Relaxed structures: MnCo2Ni

Films of MnCo2Ni with (110) faces were cut to different thicknesses. Each has the bulk's composition, and bare surfaces. Indices refer to the conventional cell of the ordered crystal (Pmm2). The in-plane lattice was held at the bulk's, and all atoms relaxed.

The (110) surface of MnCo2Ni (Pmm2), 4.1 Å film, spin-polarized, relaxed in PBE:
8
Lattice="5.0328 0 0 0 4.3117 0 0 0 15.0435" pbc="T T F"
Mn 5 2.851 6.276
Co 1.317 0.693 6.559
Ni 3.804 0.712 6.576
Co 2.461 2.858 6.559
Co 2.461 1.359 8.484
Co 1.317 3.524 8.485
Ni 3.804 3.505 8.468
Mn 5 1.366 8.767

The (110) surface of MnCo2Ni (Pmm2), 6.1 Å film, spin-polarized, relaxed in PBE:
12
Lattice="5.0328 0 0 0 4.3117 0 0 0 17.087" pbc="T T F"
Mn 4.983 2.864 6.237
Co 1.32 0.672 6.499
Ni 3.769 0.685 6.528
Co 2.451 2.845 6.596
Mn 0.017 1.374 8.543
Co 2.506 1.374 8.543
Co 1.31 3.53 8.543
Ni 3.834 3.53 8.543
Co 2.451 4.215 10.491
Co 1.32 2.076 10.588
Ni 3.769 2.064 10.559
Mn 4.983 4.196 10.85

The (110) surface of MnCo2Ni (Pmm2), 8.2 Å film, spin-polarized, relaxed in PBE:
16
Lattice="5.0328 0 0 0 4.3117 0 0 0 19.1305" pbc="T T F"
Mn 4.981 2.861 6.192
Co 1.307 0.658 6.492
Ni 3.754 0.676 6.514
Co 2.45 2.825 6.593
Mn 0.008 1.405 8.487
Co 1.316 3.546 8.516
Ni 3.814 3.532 8.507
Co 2.5 1.378 8.559
Co 1.316 2.045 10.614
Ni 3.814 2.059 10.624
Mn 0.008 4.186 10.643
Co 2.5 4.213 10.571
Co 2.45 2.766 12.538
Co 1.307 0.622 12.639
Ni 3.754 0.603 12.616
Mn 4.981 2.73 12.938
